Relaxed structures: V2IrRh

Shear strain was applied to V2IrRh between [100] and [001]. The strain is the decrease of the right angle between them, in hundredths of a radian. Indices refer to the conventional cell of the ordered crystal (Cmmm). Only the atoms relaxed in the strained cells.

V2IrRh (Cmmm), relaxed in r2SCAN:
{"group": "Cmmm", "cell": {"a": 5.737, "b": 6.709, "c": 5.603}, "sites": [["Ir", "4i", 0, 0.2827, 0], ["Rh", "4j", 0, 0.2848, 0.5], ["V", "8o", 0.203, 0, 0.2496]]}

V2IrRh (Cmmm), relaxed in PBEsol:
{"group": "Cmmm", "cell": {"a": 5.766, "b": 6.643, "c": 5.539}, "sites": [["Ir", "4i", 0, 0.2843, 0], ["Rh", "4j", 0, 0.2865, 0.5], ["V", "8o", 0.2038, 0, 0.2497]]}

V2IrRh (Cmmm), +1.8% shear strain between [100] and [001], relaxed in r2SCAN:
{"group": "C2/m", "cell": {"a": 5.737, "b": 6.71, "c": 5.603, "beta": 91.03}, "sites": [["Ir", "4g", 0, 0.2827, 0], ["Rh", "4h", 0, 0.2848, 0.5], ["V", "4i", 0.2025, 0, 0.7484], ["V", "4i", 0.2036, 0, 0.2476]]}

V2IrRh (Cmmm), +1.8% shear strain between [100] and [001], relaxed in PBEsol:
{"group": "C2/m", "cell": {"a": 5.767, "b": 6.643, "c": 5.539, "beta": 91.03}, "sites": [["Ir", "4g", 0, 0.2843, 0], ["Rh", "4h", 0, 0.2865, 0.5], ["V", "4i", 0.2033, 0, 0.7479], ["V", "4i", 0.2042, 0, 0.2473]]}

V2IrRh (Cmmm), +3.6% shear strain between [100] and [001], relaxed in r2SCAN:
{"group": "C2/m", "cell": {"a": 5.738, "b": 6.71, "c": 5.604, "beta": 92.06}, "sites": [["Ir", "4g", 0, 0.2828, 0], ["Rh", "4h", 0, 0.285, 0.5], ["V", "4i", 0.202, 0, 0.7464], ["V", "4i", 0.204, 0, 0.2457]]}

V2IrRh (Cmmm), +3.6% shear strain between [100] and [001], relaxed in PBEsol:
{"group": "C2/m", "cell": {"a": 5.767, "b": 6.643, "c": 5.54, "beta": 92.06}, "sites": [["Ir", "4g", 0, 0.2845, 0], ["Rh", "4h", 0, 0.2867, 0.5], ["V", "4i", 0.2029, 0, 0.7456], ["V", "4i", 0.2046, 0, 0.245]]}

V2IrRh (Cmmm), +5.4% shear strain between [100] and [001], relaxed in r2SCAN:
{"group": "C2/m", "cell": {"a": 5.739, "b": 6.71, "c": 5.605, "beta": 93.09}, "sites": [["Ir", "4g", 0, 0.283, 0], ["Rh", "4h", 0, 0.2852, 0.5], ["V", "4i", 0.2015, 0, 0.7444], ["V", "4i", 0.2044, 0, 0.2437]]}

V2IrRh (Cmmm), +5.4% shear strain between [100] and [001], relaxed in PBEsol:
{"group": "C2/m", "cell": {"a": 5.768, "b": 6.643, "c": 5.541, "beta": 93.09}, "sites": [["Ir", "4g", 0, 0.2847, 0], ["Rh", "4h", 0, 0.287, 0.5], ["V", "4i", 0.2024, 0, 0.7433], ["V", "4i", 0.2048, 0, 0.2428]]}
